Relaxed structures: Cu3AsS4

In Cu3AsS4, a fraction x of the S atoms was replaced by Se. Every composition used one cell of 8 atoms with 4 of these sites, and the atoms and the lattice relaxed.

Cu3AsS4 (P-43m), relaxed in AM05 (VASP):
{"group": "P-43m", "cell": {"a": 5.237}, "sites": [["As", "1a", 0, 0, 0], ["Cu", "3c", 0, 0.5, 0.5], ["S", "4e", 0.2552, 0.2552, 0.2552]]}

Cu3AsS4 (P-43m), relaxed in r2SCAN+D4 (our DFT code):
{"group": "P-43m", "cell": {"a": 5.236}, "sites": [["As", "1a", 0, 0, 0], ["Cu", "3c", 0, 0.5, 0.5], ["S", "4e", 0.2528, 0.2528, 0.2528]]}

Cu3AsS4 (P-43m), relaxed in r2SCAN-L (VASP):
{"group": "P-43m", "cell": {"a": 5.284}, "sites": [["As", "1a", 0, 0, 0], ["Cu", "3c", 0, 0.5, 0.5], ["S", "4e", 0.2536, 0.2536, 0.2536]]}

Cu3AsSeS3 (R3m), relaxed in PBEsol (our DFT code):
{"group": "R3m", "cell": {"a": 7.464, "c": 9.251}, "sites": [["As", "3a", 0, 0, 0.9976], ["Cu", "9b", 0.1755, 0.351, 0.3361], ["S", "9b", 0.0067, 0.5034, 0.2443], ["Se", "3a", 0, 0, 0.261]]}

Cu3AsSeS3 (R3m), relaxed in r2SCAN+D4 (our DFT code):
{"group": "R3m", "cell": {"a": 7.476, "c": 9.274}, "sites": [["As", "3a", 0, 0, 0.998], ["Cu", "9b", 0.1756, 0.3513, 0.336], ["S", "9b", 0.0021, 0.5011, 0.245], ["Se", "3a", 0, 0, 0.2588]]}

Cu3AsSeS3 (R3m), relaxed in r2SCAN-L (VASP):
{"group": "R3m", "cell": {"a": 7.546, "c": 9.371}, "sites": [["As", "3a", 0, 0, 0.9978], ["Cu", "9b", 0.1759, 0.3517, 0.3362], ["S", "9b", 0.0032, 0.5016, 0.2448], ["Se", "3a", 0, 0, 0.2593]]}

Cu3AsSeS3 (R3m), relaxed in HSE06 (our DFT code):
{"group": "R3m", "cell": {"a": 7.533, "c": 9.358}, "sites": [["As", "3a", 0, 0, 0.9981], ["Cu", "9b", 0.1758, 0.3515, 0.3361], ["S", "9b", 0.1725, 0.345, 0.5811], ["Se", "3a", 0, 0, 0.2501]]}

Cu3AsSeS3 (R3m), relaxed in HSE12 (our DFT code):
{"group": "R3m", "cell": {"a": 7.532, "c": 9.352}, "sites": [["As", "3a", 0, 0, 0.9979], ["Cu", "9b", 0.1756, 0.3512, 0.3361], ["S", "9b", 0.1736, 0.3472, 0.5818], ["Se", "3a", 0, 0, 0.2485]]}

Cu3AsSeS3 (R3m), relaxed in LDA (CP2K):
{"group": "R3m", "cell": {"a": 7.425, "c": 9.189}, "sites": [["As", "3a", 0, 0, 0.9968], ["Cu", "9b", 0.1752, 0.3505, 0.3363], ["S", "9b", 0.0082, 0.5041, 0.2445], ["Se", "3a", 0, 0, 0.2606]]}

Cu3AsSe2S2 (Cmm2), relaxed in r2SCAN (our DFT code):
{"group": "Cmm2", "cell": {"a": 7.579, "b": 7.693, "c": 5.424}, "sites": [["As", "2a", 0, 0, 0.9945], ["Cu", "2b", 0, 0.5, 0.9717], ["Cu", "4c", 0.25, 0.25, 0.5227], ["S", "4d", 0.2492, 0.5, 0.7413], ["Se", "4e", 0, 0.2608, 0.2529]]}

Cu3AsSe2S2 (Cmm2), relaxed in PBEsol (our DFT code):
{"group": "Cmm2", "cell": {"a": 7.534, "b": 7.631, "c": 5.392}, "sites": [["As", "2a", 0, 0, 0.9932], ["Cu", "2b", 0, 0.5, 0.9724], ["Cu", "4c", 0.25, 0.25, 0.5228], ["S", "4d", 0.2452, 0.5, 0.7384], ["Se", "4e", 0, 0.263, 0.256]]}

Cu3AsSe2S2 (Cmm2), relaxed in AM05 (VASP):
{"group": "Cmm2", "cell": {"a": 7.555, "b": 7.652, "c": 5.4}, "sites": [["As", "2a", 0, 0, 0.9934], ["Cu", "2b", 0, 0.5, 0.9721], ["Cu", "4c", 0.25, 0.25, 0.5227], ["S", "4d", 0.2465, 0.5, 0.7395], ["Se", "4e", 0, 0.2623, 0.2551]]}

Cu3AsSe2S2 (Cmm2), relaxed in r2SCAN+D4 (our DFT code):
{"group": "Cmm2", "cell": {"a": 7.548, "b": 7.659, "c": 5.394}, "sites": [["As", "2a", 0, 0, 0.995], ["Cu", "2b", 0, 0.5, 0.971], ["Cu", "4c", 0.25, 0.25, 0.5229], ["S", "4d", 0.2494, 0.5, 0.7412], ["Se", "4e", 0, 0.2612, 0.253]]}

Cu3AsSe2S2 (Cmm2), relaxed in r2SCAN-L (VASP):
{"group": "Cmm2", "cell": {"a": 7.628, "b": 7.736, "c": 5.462}, "sites": [["As", "2a", 0, 0, 0.9929], ["Cu", "2b", 0, 0.5, 0.9723], ["Cu", "4c", 0.25, 0.25, 0.5234], ["S", "4d", 0.2473, 0.5, 0.7403], ["Se", "4e", 0, 0.2607, 0.2536]]}

Cu3AsSe2S2 (Cmm2), relaxed in HSE06 (our DFT code):
{"group": "Cmm2", "cell": {"a": 7.594, "b": 7.737, "c": 5.431}, "sites": [["As", "2a", 0, 0, 0.9959], ["Cu", "2b", 0, 0.5, 0.9702], ["Cu", "4c", 0.25, 0.25, 0.5236], ["S", "4d", 0.2392, 0, 0.7503], ["Se", "4e", 0, 0.2533, 0.243]]}

Cu3AsSe2S2 (Cmm2), relaxed in HSE12 (our DFT code):
{"group": "Cmm2", "cell": {"a": 7.595, "b": 7.732, "c": 5.427}, "sites": [["As", "2a", 0, 0, 0.9963], ["Cu", "2b", 0, 0.5, 0.9704], ["Cu", "4c", 0.25, 0.25, 0.5233], ["S", "4d", 0.2374, 0, 0.752], ["Se", "4e", 0, 0.2517, 0.2413]]}

Cu3AsSe2S2 (Cmm2), relaxed in LDA (CP2K):
{"group": "Cmm2", "cell": {"a": 7.504, "b": 7.583, "c": 5.366}, "sites": [["As", "2a", 0, 0, 0.9913], ["Cu", "2b", 0, 0.5, 0.9741], ["Cu", "4c", 0.25, 0.25, 0.5228], ["S", "4d", 0.2435, 0.5, 0.7381], ["Se", "4e", 0, 0.262, 0.2564]]}

Cu3AsSe3S (R3m), relaxed in r2SCAN (our DFT code):
{"group": "R3m", "cell": {"a": 7.776, "c": 9.439}, "sites": [["As", "3a", 0, 0, 0.0035], ["Cu", "9b", 0.0164, 0.5082, 0.997], ["S", "3a", 0, 0, 0.2544], ["Se", "9b", 0.0122, 0.5061, 0.2504]]}

Cu3AsSe3S (R3m), relaxed in PBEsol (our DFT code):
{"group": "R3m", "cell": {"a": 7.72, "c": 9.384}, "sites": [["As", "3a", 0, 0, 0.004], ["Cu", "9b", 0.0163, 0.5082, 0.9969], ["S", "3a", 0, 0, 0.2576], ["Se", "9b", 0.0153, 0.5077, 0.2492]]}

Cu3AsSe3S (R3m), relaxed in r2SCAN+D4 (our DFT code):
{"group": "R3m", "cell": {"a": 7.742, "c": 9.389}, "sites": [["As", "3a", 0, 0, 0.0029], ["Cu", "9b", 0.0168, 0.5084, 0.9971], ["S", "3a", 0, 0, 0.2537], ["Se", "9b", 0.0127, 0.5064, 0.2507]]}

Cu3AsSe3S (R3m), relaxed in r2SCAN-L (VASP):
{"group": "R3m", "cell": {"a": 7.824, "c": 9.515}, "sites": [["As", "3a", 0, 0, 0.004], ["Cu", "9b", 0.0167, 0.5083, 0.9969], ["S", "3a", 0, 0, 0.2559], ["Se", "9b", 0.0125, 0.5062, 0.2498]]}

Cu3AsSe3S (R3m), relaxed in HSE06 (our DFT code):
{"group": "R3m", "cell": {"a": 7.81, "c": 9.432}, "sites": [["As", "3a", 0, 0, 0.0017], ["Cu", "9b", 0.0175, 0.5088, 0.9971], ["S", "3a", 0, 0, 0.2427], ["Se", "9b", 0.0025, 0.5012, 0.2547]]}

Cu3AsSe3S (R3m), relaxed in HSE12 (our DFT code):
{"group": "R3m", "cell": {"a": 7.805, "c": 9.427}, "sites": [["As", "3a", 0, 0, 0.0018], ["Cu", "9b", 0.0175, 0.5087, 0.9971], ["S", "3a", 0, 0, 0.2402], ["Se", "9b", 0.167, 0.334, 0.5889]]}

Cu3AsSe3S (R3m), relaxed in LDA (CP2K):
{"group": "R3m", "cell": {"a": 7.678, "c": 9.359}, "sites": [["As", "3a", 0, 0, 0.0052], ["Cu", "9b", 0.0156, 0.5078, 0.9966], ["S", "3a", 0, 0, 0.2596], ["Se", "9b", 0.0144, 0.5072, 0.2485]]}

Cu3AsSe4 (P-43m), relaxed in r2SCAN-L (VASP):
{"group": "P-43m", "cell": {"a": 5.588}, "sites": [["As", "1a", 0, 0, 0], ["Cu", "3c", 0, 0.5, 0.5], ["Se", "4e", 0.2585, 0.2585, 0.2585]]}

Cu3AsSe4 (P-43m), relaxed in HSE12 (our DFT code):
{"group": "P-43m", "cell": {"a": 5.566}, "sites": [["As", "1a", 0, 0, 0], ["Cu", "3c", 0, 0.5, 0.5], ["Se", "4e", 0.2474, 0.2474, 0.2474]]}
